Magnetic moments of Na8MnP4 (Fd-3m)

The starting structure is that of Na8TiAs4 (Fd-3m), with Ti replaced by Mn, and As replaced by P.

Method
VASP relaxed the atoms and the lattice in PBE, with PBE PAW potentials (Na_pv, P, Mn_pv), a 520 eV cutoff, Gaussian smearing of 0.1 eV and 4×4×4 k-points along the computed cell's own vectors. The spins are collinear and spin–orbit coupling is left out, so no moment has an orbital part. An atom's moment is the part within a sphere round it, so the atoms' moments needn't add up to the cell's. In a test, such moments on V to Ni lay typically 0.2 to 0.4 μB from measured ordered moments. In a test, a search of spin orders like the one below ended with antiparallel spins for three in four known antiferromagnets, and with parallel ones for seven in eight ferromagnets.

Computing times, on virtual CPUs of a shared server
Method | k-points | Work | Runs | Total CPU time
PBE (VASP) | 4×4×4 | 1 cell of 26 atoms, relaxed | 5 | 1.8 h
A total includes any relaxation, mostly from another method's geometry, and further runs for band edges, spin states, other properties or references, whose cells and meshes can differ.

The PBE formation energy is against the pure elements, each relaxed by the same method, and has no fitted corrections. In a test on known compounds, such values lay typically 0.05 eV per atom from measured enthalpies, and over 0.18 in one case of ten. It doesn't show whether the crystal is stable against other compounds.

Structure
The crystal is cubic (Fd-3m). Its 26-atom cell in POSCAR format:
Na8MnP4
1.0
0 6.68 6.68
6.68 0 6.68
6.68 6.68 0
Na P Mn
16 8 2
Direct
0.125 0.125 0.625
0.125 0.625 0.125
0.625 0.125 0.125
0.125 0.125 0.125
0.532 0.968 0.968
0.282 0.718 0.718
0.968 0.532 0.968
0.968 0.968 0.532
0.532 0.532 0.968
0.532 0.968 0.532
0.968 0.532 0.532
0.282 0.718 0.282
0.718 0.282 0.718
0.718 0.718 0.282
0.282 0.282 0.718
0.718 0.282 0.282
0.35 0.35 0.9501
0.35 0.9501 0.35
0.9 0.9 0.2999
0.9 0.2999 0.9
0.2999 0.9 0.9
0.35 0.35 0.35
0.9501 0.35 0.35
0.9 0.9 0.9
0.25 0.25 0.25
0 0 0

Spin moments in μB, in the same order of atoms:
PBE: 0.00 0.00 0.00 0.00 0.00 0.00 0.00 0.00 0.00 0.00 0.00 0.00 0.00 0.00 0.00 0.00 0.05 0.05 −0.05 −0.05 −0.05 0.05 0.05 −0.05 −2.53 2.54

Results
Property | Method and value
Net spin moment of the 26-atom cell | PBE gives 0.01 μB
Formation energy | PBE gives −0.360 eV/atom
Volume | PBE gives 22.93 Å³ per atom

In PBE the state given has antiparallel spins that cancel, and no gap or one of under 0.1 eV. Its spins started with sizes of 4 μB on Mn. The crystal was first relaxed from a start with parallel spins, and one other pattern of signs was then tried at that geometry. That lay 40 meV per atom of Mn below the first state, so it was relaxed in its turn and is the one given. The first had parallel spins, with a net moment of 6.00 μB for this cell. An order that wasn't tried may lie lower. The relaxation kept the symmetry of the atoms and their starting spins. Any distortions of under 0.02 Å were then averaged out.